Relaxed structures from a DFT study of interstitial Pt in C (Fd-3m)

They can include metastable forms and reference structures, such as a clean host or a free molecule. Learned potentials proposed many of the starting structures, and made any amorphous part.

A periodic cell (C280Pt, net moment 2 μB), relaxed in r2SCAN with forces of up to 0.19 eV/Å left:
281
Lattice="0 -7.1195 10.6792 -7.1195 -10.6792 0 10.6792 0 -7.1195" pbc="T T T"
C 4.001 -10.226 -6.676
C 9.322 -1.313 -6.654
C 3.105 -9.35 -5.795
C 4.894 -7.563 -5.784
C 6.674 -5.789 -5.778
C 8.453 -4.009 -5.775
C 8.476 -0.525 -5.566
C 3.997 -8.457 -4.896
C 5.782 -6.68 -4.89
C 7.562 -4.906 -4.882
C 9.34 -3.12 -4.88
C 2.256 -10.245 -4.816
C 5.773 -3.187 -4.819
C 7.554 -1.415 -4.774
C 3.142 -11.122 -3.963
C 1.337 -9.336 -3.958
C 4.894 -9.346 -4.004
C 3.106 -7.571 -4.003
C 6.674 -7.567 -4.005
C 4.886 -5.799 -3.996
C 6.667 -4.048 -3.96
C 4.872 -2.246 -3.964
C 8.45 -2.269 -3.941
C 6.646 -0.468 -3.935
C 2.232 -12.02 -3.088
C 0.437 -10.235 -3.082
C 4.021 -10.236 -3.094
C 2.224 -8.451 -3.094
C 5.784 -8.457 -3.118
C 0.437 -6.662 -3.094
C 3.997 -6.683 -3.115
C 7.567 -6.68 -3.117
C 2.216 -4.901 -3.115
C 5.778 -4.92 -3.095
C 3.987 -3.127 -3.097
C 7.563 -3.145 -3.078
C 5.763 -1.347 -3.075
C 3.125 -12.901 -2.219
C -2.245 -11.127 -2.198
C 1.336 -11.119 -2.211
C 4.908 -11.123 -2.218
C -0.454 -9.341 -2.203
C 3.119 -9.342 -2.215
C 1.327 -7.559 -2.215
C 4.891 -7.569 -2.229
C -0.447 -5.778 -2.212
C 3.104 -5.788 -2.229
C 6.674 -5.796 -2.223
C 1.33 -4.008 -2.222
C 4.884 -4.01 -2.221
C 8.46 -4.014 -2.216
C 3.1 -2.229 -2.211
C 6.666 -2.227 -2.21
C 7.572 -8.458 -1.352
C 2.235 -13.786 -1.342
C 0.445 -12.002 -1.336
C 4.015 -12.01 -1.331
C -1.345 -10.232 -1.32
C 2.229 -10.23 -1.327
C 5.794 -10.238 -1.339
C 0.44 -8.451 -1.324
C 4.004 -8.455 -1.337
C -3.122 -8.45 -1.322
C -1.338 -6.67 -1.323
C 2.212 -6.674 -1.339
C 5.783 -6.678 -1.346
C 0.445 -4.895 -1.327
C 3.992 -4.894 -1.344
C 7.57 -4.894 -1.346
C 2.214 -3.115 -1.328
C 5.777 -3.104 -1.343
C 3.99 -1.335 -1.321
C 3.134 -14.67 -0.47
C 1.341 -12.876 -0.468
C 4.901 -9.343 -0.453
C 3.097 -7.562 -0.463
C 6.682 -7.564 -0.468
C 4.884 -5.775 -0.474
C 8.471 -5.777 -0.474
C 6.674 -3.972 -0.483
C 4.905 -12.899 -0.448
C -4.016 -11.121 -0.436
C -0.449 -11.119 -0.441
C 3.123 -11.115 -0.444
C -2.231 -9.341 -0.435
C 1.333 -9.342 -0.44
C -4.005 -7.559 -0.439
C -0.448 -7.562 -0.436
C -2.225 -5.782 -0.437
C 1.331 -5.784 -0.443
C -0.438 -4.01 -0.439
C 3.106 -4.004 -0.445
C 1.325 -2.22 -0.44
C 4.886 -2.22 -0.443
C 4.017 -13.785 0.435
C 0.453 -13.746 0.395
C -1.34 -12.009 0.444
C 2.233 -12 0.436
C 5.793 -12.014 0.442
C 0.443 -10.232 0.446
C 4.014 -10.228 0.447
C -4.895 -8.45 0.448
C 2.222 -8.453 0.444
C 5.792 -8.451 0.416
C 0.444 -6.674 0.449
C 3.969 -6.669 0.401
C 7.58 -6.662 0.398
C 2.216 -4.89 0.444
C 9.372 -4.871 0.396
C 5.784 -4.843 0.378
C 3.996 -3.106 0.442
C 2.216 -1.331 0.45
C -3.121 -10.232 0.45
C -1.338 -8.453 0.451
C -3.115 -6.673 0.452
C -1.334 -4.895 0.453
C 0.438 -3.11 0.452
C 1.355 -14.602 1.246
C 8.521 -7.56 1.247
C 6.678 -5.705 1.228
C -4.011 -12.899 1.334
C -0.443 -12.894 1.322
C 3.128 -12.886 1.322
C -5.791 -11.119 1.337
C -2.229 -11.122 1.335
C 1.335 -11.121 1.33
C 4.903 -11.121 1.336
C 6.699 -9.373 1.282
C -4.008 -9.342 1.338
C -0.446 -9.344 1.335
C 3.117 -9.343 1.336
C -2.225 -7.564 1.339
C 1.335 -7.565 1.335
C 4.867 -7.539 1.269
C -0.444 -5.785 1.339
C 3.104 -5.779 1.326
C 10.313 -5.765 1.251
C 1.33 -3.999 1.337
C 4.891 -3.989 1.318
C -0.453 -2.216 1.343
C 7.727 -8.568 2.032
C 5.671 -6.487 1.991
C 9.456 -6.631 2.097
C 7.607 -4.776 2.088
C 4.036 -15.555 2.202
C -1.332 -13.793 2.216
C 2.241 -13.762 2.198
C -6.674 -12.008 2.234
C -3.117 -12.014 2.223
C 0.444 -12.012 2.218
C 4.009 -12.011 2.223
C -4.897 -10.233 2.225
C -1.336 -10.235 2.222
C 2.221 -10.24 2.224
C 5.789 -10.244 2.234
C -3.115 -8.455 2.226
C 0.446 -8.457 2.223
C 4 -8.455 2.232
C -1.332 -6.677 2.226
C 2.226 -6.675 2.223
C 0.446 -4.894 2.226
C 3.983 -4.867 2.215
C 2.219 -3.107 2.224
C 1.555 -16.239 2.835
C -0.419 -14.684 3.096
C 3.16 -14.637 3.099
C -5.784 -12.9 3.114
C -2.223 -12.907 3.109
C 1.331 -12.907 3.106
C 4.907 -12.893 3.115
C 3.086 -11.155 3.119
C -4.004 -11.125 3.112
C -0.446 -11.127 3.109
C 6.676 -11.127 3.124
C 8.476 -9.357 3.105
C -2.223 -9.346 3.111
C 1.334 -9.349 3.112
C -0.441 -7.567 3.111
C 3.115 -7.57 3.115
C -2.221 -5.79 3.116
C 1.34 -5.784 3.11
C 4.881 -5.754 3.088
C -0.441 -4.005 3.115
C 3.107 -3.993 3.108
C 4.833 -9.416 3.161
Pt 6.545 -7.644 3.155
C 7.831 -6.383 3.387
C -1.315 -15.594 4.015
C 2.278 -15.517 3.958
C -3.111 -13.798 4.001
C 0.445 -13.798 3.995
C 4.025 -13.774 3.998
C -4.89 -12.014 4.003
C -1.334 -12.02 3.998
C 2.207 -12.033 4.002
C 5.786 -12.018 4.013
C 3.947 -10.296 4.015
C -3.112 -10.237 3.998
C 0.444 -10.241 3.998
C 7.553 -10.244 4.021
C -1.33 -8.458 3.997
C 2.223 -8.463 4.003
C 0.453 -6.676 3.996
C 4.003 -6.69 4.008
C -1.329 -4.896 4.002
C 2.23 -4.893 3.999
C 0.45 -3.111 4.003
C 5.551 -8.718 4.281
C 7.523 -6.725 4.599
C -2.218 -14.69 4.895
C 1.323 -14.693 4.882
C -3.998 -12.909 4.888
C -0.448 -12.91 4.891
C 3.106 -12.914 4.895
C 4.878 -11.158 4.916
C -2.222 -11.131 4.884
C 1.324 -11.136 4.894
C -0.439 -9.35 4.882
C 3.085 -9.365 4.911
C -4.001 -9.347 4.887
C -2.217 -7.567 4.882
C 1.343 -7.568 4.883
C -0.434 -5.783 4.881
C 3.122 -5.787 4.89
C 1.344 -4.001 4.886
C 6.64 -9.435 5.002
C 4.817 -7.603 4.993
C -0.524 -16.445 5.112
C -3.116 -15.579 5.793
C -4.888 -13.793 5.78
C -1.334 -13.795 5.789
C 2.216 -13.806 5.782
C -3.111 -12.024 5.773
C 0.439 -12.022 5.782
C 3.992 -12.035 5.795
C -1.329 -10.243 5.769
C 2.207 -10.248 5.791
C 0.458 -8.459 5.765
C -1.319 -6.673 5.761
C 2.232 -6.677 5.777
C 0.46 -4.889 5.766
C 0.429 -15.542 5.861
C 3.941 -8.47 5.851
C 5.704 -6.684 5.903
C -2.211 -9.353 6.646
C -0.413 -7.565 6.635
C 1.36 -5.779 6.648
C -2.273 -16.468 6.739
C -3.999 -14.68 6.673
C -0.451 -14.657 6.716
C -2.224 -12.906 6.673
C 1.326 -12.908 6.676
C -3.996 -11.139 6.656
C -0.447 -11.129 6.672
C 3.103 -11.134 6.681
C 1.327 -9.351 6.677
C 3.078 -7.572 6.713
C -3.105 -10.266 7.525
C -1.291 -8.455 7.505
C 0.488 -6.667 7.517
C -3.149 -17.355 7.606
C -4.885 -15.568 7.559
C -1.35 -15.567 7.596
C -3.112 -13.791 7.566
C -1.333 -12.018 7.565
C 0.444 -10.24 7.563
C 2.204 -8.46 7.584
C -5.766 -14.67 8.444
C -0.437 -9.345 8.446
C -4.02 -16.46 8.474
C -2.231 -14.677 8.471
C -3.998 -12.899 8.455
C -2.219 -11.131 8.451
C 1.329 -7.561 8.457
C -4.884 -13.785 9.343
C -3.11 -12.013 9.348
C -1.312 -10.252 9.345
C 0.436 -8.448 9.347
C -4.905 -17.349 9.355
C -5.785 -16.455 10.235
C -0.451 -7.534 10.226

A periodic cell (C280Pt, net moment 2 μB), relaxed in r2SCAN with forces of up to 0.16 eV/Å left:
281
Lattice="0 -7.1195 10.6792 -7.1195 -10.6792 0 10.6792 0 -7.1195" pbc="T T T"
C 4.008 -10.239 -6.679
C 9.345 -1.327 -6.66
C 3.127 -9.355 -5.785
C 4.888 -7.57 -5.771
C 6.666 -5.782 -5.769
C 8.45 -4 -5.771
C 8.464 -0.446 -5.774
C 2.247 -10.25 -4.889
C 4.007 -8.462 -4.888
C 5.779 -6.677 -4.885
C 7.561 -4.893 -4.885
C 5.78 -3.11 -4.883
C 9.344 -3.113 -4.89
C 7.568 -1.333 -4.885
C 3.128 -11.135 -4.005
C 1.369 -9.373 -4.007
C 4.9 -9.353 -4.003
C 3.117 -7.57 -4.001
C 6.674 -7.567 -4.003
C 4.891 -5.785 -3.999
C 6.672 -4.003 -3.999
C 4.893 -2.221 -3.999
C 8.457 -2.225 -4
C 6.678 -0.445 -4.001
C 2.232 -12.017 -3.114
C 0.453 -10.239 -3.115
C 4.015 -10.241 -3.111
C 2.232 -8.461 -3.114
C 5.786 -8.463 -3.111
C 0.455 -6.674 -3.12
C 4.003 -6.677 -3.113
C 7.563 -6.677 -3.114
C 2.224 -4.894 -3.113
C 5.784 -4.896 -3.113
C 4.004 -3.114 -3.113
C 7.567 -3.115 -3.113
C 5.787 -1.334 -3.113
C 3.122 -12.905 -2.227
C -2.222 -11.124 -2.226
C 1.34 -11.126 -2.226
C 4.905 -11.134 -2.215
C -0.444 -9.343 -2.227
C 3.117 -9.345 -2.223
C 1.336 -7.563 -2.226
C 4.891 -7.566 -2.224
C -0.42 -5.763 -2.172
C 3.113 -5.785 -2.225
C 6.674 -5.787 -2.227
C 1.34 -4.001 -2.219
C 4.895 -4.006 -2.227
C 8.458 -4.007 -2.228
C 3.116 -2.223 -2.226
C 6.678 -2.226 -2.227
C 2.233 -13.796 -1.341
C 0.452 -12.016 -1.34
C 4.008 -12.009 -1.333
C -1.332 -10.236 -1.336
C 2.225 -10.231 -1.337
C 5.729 -10.182 -1.29
C -3.123 -8.489 -1.289
C 7.559 -8.457 -1.332
C 0.442 -8.449 -1.338
C 3.982 -8.436 -1.33
C -1.342 -6.668 -1.304
C 2.22 -6.67 -1.333
C 5.783 -6.677 -1.339
C 0.471 -4.888 -1.297
C 4.005 -4.897 -1.34
C 7.569 -4.899 -1.342
C 2.228 -3.114 -1.337
C 5.789 -3.118 -1.342
C 4.008 -1.336 -1.339
C 3.122 -14.684 -0.45
C 1.345 -12.907 -0.456
C -0.438 -11.125 -0.454
C 1.333 -9.339 -0.451
C 4.894 -5.79 -0.455
C 8.457 -5.789 -0.451
C 3.118 -4.008 -0.452
C 6.681 -4.011 -0.458
C 4.9 -2.229 -0.456
C 4.896 -12.876 -0.433
C -4.003 -11.13 -0.449
C 3.113 -11.118 -0.445
C -2.226 -9.361 -0.428
C 4.848 -9.301 -0.433
C -4.022 -7.57 -0.413
C -0.447 -7.56 -0.437
C 3.101 -7.556 -0.448
C 6.668 -7.563 -0.444
C -2.235 -5.775 -0.42
C 1.345 -5.781 -0.431
C -0.443 -3.994 -0.422
C 1.334 -2.227 -0.448
C 6.45 -10.904 -0.167
C 0.458 -13.801 0.425
C 4.01 -13.791 0.443
C -1.325 -12.019 0.428
C 2.234 -12.013 0.434
C -3.112 -10.246 0.446
C 0.451 -10.231 0.433
C -1.335 -8.453 0.446
C 2.213 -8.446 0.446
C 3.998 -6.677 0.436
C 7.566 -6.678 0.44
C 2.231 -4.899 0.444
C 5.791 -4.905 0.427
C 9.352 -4.899 0.435
C 0.446 -3.113 0.45
C 4.011 -3.123 0.428
C 2.226 -1.341 0.435
C 3.971 -10.216 0.468
C -4.902 -8.46 0.456
C 5.767 -8.43 0.462
C -3.123 -6.669 0.459
C 0.444 -6.671 0.453
C -1.338 -4.888 0.461
C 5.663 -11.969 0.582
C 1.348 -14.692 1.318
C -4.001 -12.914 1.313
C -0.425 -12.913 1.303
C 3.119 -12.903 1.332
C -5.785 -11.129 1.322
C -2.217 -11.131 1.317
C 1.349 -11.122 1.313
C -4.007 -9.346 1.329
C -0.44 -9.34 1.323
C 3.095 -9.332 1.345
C -2.228 -7.556 1.332
C 1.329 -7.561 1.338
C 4.884 -7.559 1.334
C 8.45 -7.561 1.342
C -0.447 -5.781 1.341
C 3.116 -5.797 1.318
C 6.68 -5.794 1.321
C 10.233 -5.79 1.333
C 1.335 -4.009 1.326
C 4.904 -4.022 1.305
C -0.449 -2.223 1.333
C 4.811 -11.103 1.424
C 6.655 -9.271 1.416
C 4.002 -15.58 2.226
C -1.312 -13.814 2.176
C 2.247 -13.8 2.202
C -6.681 -12.022 2.207
C -3.104 -12.026 2.19
C 0.48 -12.017 2.179
C -4.896 -10.237 2.206
C -1.321 -10.231 2.195
C 2.214 -10.229 2.23
C 0.442 -8.452 2.224
C -3.114 -8.442 2.207
C 3.995 -8.448 2.233
C -1.337 -6.672 2.227
C 2.224 -6.676 2.223
C 5.785 -6.686 2.212
C 9.347 -6.677 2.223
C 0.446 -4.895 2.225
C 4.01 -4.928 2.184
C 7.579 -4.907 2.203
C 2.226 -3.13 2.196
C 3.958 -12.006 2.275
C 5.757 -10.209 2.276
C 7.556 -8.417 2.269
C -2.194 -12.933 3.041
C -0.397 -11.13 3.049
C 3.124 -4.054 3.05
C 1.343 -16.469 3.111
C -0.42 -14.703 3.072
C 3.121 -14.69 3.113
C -5.805 -12.91 3.073
C 1.376 -12.911 3.071
C -4.007 -11.123 3.067
C 3.089 -11.118 3.142
C -2.223 -9.318 3.073
C 1.329 -9.34 3.117
C 4.879 -9.329 3.144
C -0.447 -7.562 3.114
C 3.109 -7.563 3.118
C 6.675 -7.549 3.135
C -2.227 -5.785 3.118
C 1.334 -5.787 3.113
C 4.902 -5.817 3.079
C -0.445 -4.006 3.115
C 4.855 -12.903 3.164
C 6.657 -11.109 3.152
C 8.45 -9.317 3.151
C -1.318 -15.634 3.941
C -3.099 -13.876 3.883
C 0.518 -13.804 3.93
C -4.921 -12.03 3.926
C -1.251 -12.024 3.885
C -3.1 -10.203 3.926
C 2.243 -15.585 3.999
C 3.988 -13.798 4.029
C 2.219 -12.015 4.011
C 5.768 -12.009 4.033
C 0.447 -10.239 3.995
C 3.991 -10.226 4.024
C 7.558 -10.222 4.03
C -1.338 -8.452 3.996
C 2.22 -8.453 4.008
C 5.78 -8.444 4.022
C 0.445 -6.675 4.003
C 4.007 -6.679 4.001
C 7.574 -6.678 4.011
C -1.334 -4.896 4.004
C 2.233 -4.901 3.992
C 0.447 -3.115 3.996
C -4.017 -12.985 4.67
C -2.143 -11.101 4.68
C -2.183 -14.758 4.797
C -0.352 -12.938 4.789
C -0.425 -16.485 4.886
C 1.368 -14.701 4.878
C 3.106 -12.906 4.908
C 1.331 -11.125 4.898
C 4.884 -11.118 4.913
C -3.998 -9.353 4.905
C -0.454 -9.35 4.89
C 3.108 -9.339 4.905
C 6.67 -9.337 4.911
C -2.227 -7.568 4.893
C 1.331 -7.564 4.894
C 4.894 -7.56 4.903
C -0.444 -5.786 4.892
C 3.118 -5.785 4.892
C 1.342 -4 4.888
C -3.06 -12.056 5.19
C -1.066 -14.02 5.512
C -3.098 -15.579 5.778
C 0.506 -15.629 5.78
C -4.874 -13.775 5.768
C 2.229 -13.801 5.787
C 0.452 -12.027 5.775
C 3.998 -12.013 5.795
C -1.356 -10.256 5.768
C 2.222 -10.231 5.789
C 0.44 -8.457 5.783
C 4.003 -8.45 5.791
C -1.335 -6.679 5.781
C 2.223 -6.676 5.784
C 5.791 -6.676 5.786
C 0.448 -4.895 5.78
C -3.436 -11.775 6.397
C -0.372 -14.742 6.633
Pt -2.158 -13.046 6.636
C -2.22 -16.463 6.674
C -4.039 -14.7 6.698
C 1.337 -12.907 6.673
C -0.434 -11.104 6.688
C 3.111 -11.122 6.68
C -2.256 -9.348 6.686
C 1.34 -9.334 6.677
C -0.453 -7.571 6.674
C 3.116 -7.56 6.677
C 1.322 -5.796 6.675
C -3.113 -17.352 7.566
C -4.923 -15.597 7.571
C -1.335 -15.577 7.559
C 0.46 -10.211 7.568
C -1.343 -8.459 7.567
C 2.228 -8.449 7.565
C 0.438 -6.684 7.563
C -3.158 -10.127 7.689
C -3.312 -13.909 7.805
C -1.226 -11.858 7.752
C -4.009 -16.474 8.463
C -5.8 -14.686 8.468
C -2.255 -14.712 8.523
C -2.234 -11.061 8.539
C -0.449 -9.334 8.465
C 1.333 -7.566 8.455
C -4.093 -12.9 8.566
C -4.896 -17.36 9.345
C 0.445 -8.452 9.346
C -4.952 -13.792 9.417
C -3.135 -11.999 9.394
C -1.34 -10.194 9.4
C -5.785 -16.468 10.234
C -0.445 -7.564 10.236

A periodic cell (C280Pt, charge -1, net moment 1 μB), relaxed in r2SCAN with forces of up to 0.15 eV/Å left:
281
Lattice="0 -7.1195 10.6792 -7.1195 -10.6792 0 10.6792 0 -7.1195" pbc="T T T"
C 4.003 -10.224 -6.674
C 9.321 -1.31 -6.648
C 3.112 -9.346 -5.79
C 4.898 -7.56 -5.783
C 6.675 -5.785 -5.778
C 8.45 -4.003 -5.777
C 8.491 -0.518 -5.533
C 4.002 -8.455 -4.894
C 5.785 -6.677 -4.889
C 7.562 -4.902 -4.884
C 9.339 -3.118 -4.88
C 2.273 -10.247 -4.798
C 5.772 -3.174 -4.833
C 7.555 -1.411 -4.774
C 3.155 -11.12 -3.952
C 1.342 -9.331 -3.95
C 4.898 -9.345 -4
C 3.108 -7.569 -4.001
C 6.676 -7.566 -4.003
C 4.888 -5.797 -3.996
C 6.665 -4.041 -3.966
C 4.873 -2.242 -3.97
C 8.448 -2.27 -3.94
C 6.647 -0.466 -3.937
C 2.234 -12.021 -3.085
C 0.439 -10.234 -3.082
C 4.028 -10.237 -3.087
C 5.786 -8.457 -3.116
C 2.226 -8.449 -3.089
C 0.437 -6.656 -3.088
C 3.999 -6.682 -3.114
C 7.567 -6.678 -3.117
C 2.218 -4.898 -3.113
C 5.779 -4.917 -3.097
C 3.99 -3.125 -3.098
C 7.562 -3.145 -3.078
C 5.764 -1.346 -3.076
C 3.125 -12.902 -2.217
C -2.244 -11.128 -2.198
C 1.336 -11.119 -2.21
C 4.912 -11.124 -2.214
C -0.454 -9.341 -2.203
C 3.122 -9.342 -2.212
C 1.327 -7.556 -2.212
C 4.892 -7.569 -2.227
C -0.446 -5.774 -2.208
C 3.105 -5.788 -2.227
C 6.673 -5.795 -2.222
C 1.331 -4.006 -2.22
C 4.884 -4.01 -2.22
C 8.459 -4.016 -2.215
C 3.102 -2.229 -2.211
C 6.666 -2.229 -2.209
C 2.235 -13.788 -1.341
C 0.445 -12.004 -1.335
C 4.016 -12.012 -1.329
C -1.345 -10.233 -1.32
C 2.229 -10.23 -1.326
C 5.796 -10.241 -1.338
C 0.439 -8.451 -1.323
C 4.004 -8.457 -1.335
C 7.572 -8.459 -1.35
C -3.121 -8.45 -1.322
C -1.338 -6.668 -1.322
C 2.211 -6.674 -1.338
C 5.784 -6.68 -1.343
C 0.445 -4.892 -1.324
C 3.994 -4.896 -1.341
C 7.57 -4.897 -1.343
C 2.216 -3.115 -1.327
C 5.778 -3.109 -1.34
C 3.991 -1.336 -1.32
C 3.132 -14.673 -0.468
C 1.34 -12.879 -0.466
C 4.901 -9.345 -0.452
C 3.094 -7.563 -0.464
C 6.679 -7.567 -0.465
C 4.884 -5.781 -0.468
C 8.468 -5.78 -0.471
C 6.674 -3.981 -0.476
C 4.905 -12.902 -0.447
C -4.014 -11.122 -0.435
C -0.45 -11.121 -0.44
C 3.123 -11.116 -0.443
C -2.231 -9.342 -0.435
C 1.332 -9.343 -0.44
C -4.004 -7.558 -0.438
C -0.448 -7.561 -0.436
C -2.225 -5.779 -0.437
C 1.331 -5.783 -0.441
C -0.438 -4.007 -0.439
C 3.108 -4.005 -0.443
C 1.326 -2.22 -0.439
C 4.887 -2.224 -0.441
C 0.454 -13.752 0.399
C 4.017 -13.786 0.435
C -1.34 -12.012 0.446
C 2.232 -12.002 0.436
C 5.792 -12.015 0.442
C 0.442 -10.234 0.446
C 4.012 -10.23 0.447
C 2.22 -8.456 0.444
C 5.788 -8.457 0.418
C -4.893 -8.449 0.449
C 3.965 -6.678 0.4
C 7.579 -6.668 0.404
C 2.217 -4.892 0.447
C 5.786 -4.859 0.392
C 9.371 -4.873 0.398
C 3.999 -3.112 0.445
C -3.12 -10.233 0.451
C -1.338 -8.453 0.451
C -3.114 -6.671 0.452
C 0.443 -6.673 0.45
C -1.335 -4.892 0.453
C 0.439 -3.109 0.454
C 2.217 -1.332 0.451
C 8.517 -7.565 1.245
C 10.316 -5.765 1.249
C 6.674 -5.733 1.249
C 1.352 -14.61 1.252
C -4.01 -12.902 1.336
C -0.444 -12.899 1.325
C 3.128 -12.887 1.322
C -5.789 -11.12 1.339
C -2.228 -11.124 1.336
C 1.333 -11.123 1.331
C 4.902 -11.121 1.336
C 6.698 -9.377 1.276
C -4.006 -9.342 1.339
C -0.447 -9.345 1.336
C 3.113 -9.345 1.336
C -2.225 -7.563 1.339
C 1.334 -7.566 1.335
C 4.861 -7.548 1.272
C -0.445 -5.783 1.339
C 3.105 -5.785 1.326
C 1.331 -4 1.337
C 4.894 -3.998 1.324
C -0.452 -2.215 1.344
C 7.703 -8.573 2.012
C 5.661 -6.549 2.008
C 9.458 -6.624 2.098
C 7.607 -4.79 2.103
C 4.041 -15.552 2.202
C -1.33 -13.8 2.219
C 2.243 -13.763 2.2
C -6.671 -12.008 2.238
C -3.115 -12.017 2.224
C 0.443 -12.016 2.218
C 4.008 -12.011 2.222
C -4.895 -10.234 2.227
C -1.336 -10.237 2.223
C 2.218 -10.243 2.223
C 5.785 -10.238 2.232
C -3.114 -8.455 2.227
C 0.445 -8.458 2.223
C 3.998 -8.461 2.228
C -1.333 -6.676 2.227
C 2.225 -6.678 2.223
C 0.446 -4.894 2.227
C 3.988 -4.878 2.22
C 2.221 -3.11 2.226
C 1.583 -16.208 2.843
C -0.419 -14.694 3.102
C 3.174 -14.624 3.103
C -5.782 -12.902 3.115
C -2.221 -12.912 3.11
C 1.33 -12.91 3.108
C 4.912 -12.888 3.115
C 3.081 -11.159 3.118
C -4.002 -11.127 3.113
C -0.446 -11.129 3.11
C 6.675 -11.12 3.121
C 1.333 -9.351 3.111
C 8.47 -9.353 3.099
C -2.223 -9.347 3.112
C -0.441 -7.567 3.111
C 3.114 -7.574 3.113
C -2.222 -5.788 3.116
C 1.339 -5.786 3.11
C 4.882 -5.776 3.089
C -0.442 -4.005 3.116
C 3.11 -3.999 3.108
C 4.824 -9.414 3.16
Pt 6.643 -7.601 3.211
C 7.953 -6.391 3.451
C -1.31 -15.603 4.018
C 2.298 -15.496 3.959
C -3.11 -13.803 4.001
C 0.445 -13.801 3.998
C 4.034 -13.766 3.999
C -4.888 -12.017 4.004
C -1.333 -12.023 3.998
C 2.205 -12.035 4.002
C 5.788 -12.011 4.011
C 3.941 -10.299 4.007
C -3.111 -10.239 4
C 0.444 -10.242 3.998
C 7.551 -10.235 4.016
C -1.33 -8.458 3.997
C 2.223 -8.464 4.002
C 0.452 -6.677 3.997
C 4.002 -6.693 4.007
C -1.33 -4.897 4.003
C 2.23 -4.895 3.999
C 0.45 -3.112 4.004
C 5.534 -8.696 4.229
C 7.57 -6.68 4.651
C -2.215 -14.696 4.895
C 1.328 -14.685 4.887
C -3.997 -12.913 4.887
C -0.447 -12.912 4.892
C 3.11 -12.91 4.897
C 4.876 -11.153 4.911
C -2.221 -11.133 4.885
C 1.324 -11.137 4.895
C -0.439 -9.351 4.883
C 3.084 -9.366 4.909
C -3.999 -9.349 4.888
C -2.217 -7.568 4.884
C 1.344 -7.57 4.883
C -0.434 -5.784 4.881
C 3.122 -5.791 4.888
C 1.344 -4.003 4.886
C 6.63 -9.416 4.979
C 4.817 -7.608 4.978
C -0.512 -16.429 5.125
C -3.115 -15.581 5.792
C -4.887 -13.795 5.78
C -1.333 -13.795 5.791
C 2.219 -13.801 5.785
C -3.111 -12.027 5.771
C 0.439 -12.022 5.784
C 3.994 -12.03 5.794
C -1.329 -10.243 5.77
C 2.208 -10.248 5.791
C 0.459 -8.46 5.764
C 3.943 -8.467 5.846
C -1.32 -6.674 5.763
C 2.233 -6.678 5.776
C 0.459 -4.89 5.767
C 0.43 -15.526 5.874
C 5.71 -6.683 5.896
C -2.212 -9.355 6.647
C -0.412 -7.566 6.634
C 1.361 -5.781 6.647
C -2.269 -16.47 6.736
C -3.997 -14.682 6.672
C -0.447 -14.647 6.724
C -2.223 -12.906 6.673
C 1.328 -12.905 6.679
C -3.995 -11.144 6.653
C -0.446 -11.129 6.673
C 3.105 -11.132 6.681
C 1.328 -9.351 6.677
C 3.079 -7.573 6.711
C -3.11 -10.272 7.52
C -1.29 -8.453 7.506
C 0.49 -6.667 7.516
C -3.148 -17.355 7.605
C -4.883 -15.569 7.558
C -1.348 -15.566 7.596
C -3.11 -13.792 7.566
C -1.333 -12.016 7.566
C 0.444 -10.239 7.565
C 2.205 -8.459 7.584
C -5.763 -14.669 8.444
C -2.221 -11.13 8.449
C -0.437 -9.343 8.447
C -4.018 -16.461 8.474
C -2.23 -14.677 8.472
C -3.996 -12.898 8.455
C 1.33 -7.561 8.458
C -4.882 -13.783 9.343
C -3.111 -12.01 9.348
C -1.315 -10.248 9.346
C 0.436 -8.447 9.349
C -4.903 -17.349 9.355
C -5.782 -16.454 10.235
C -0.451 -7.532 10.229
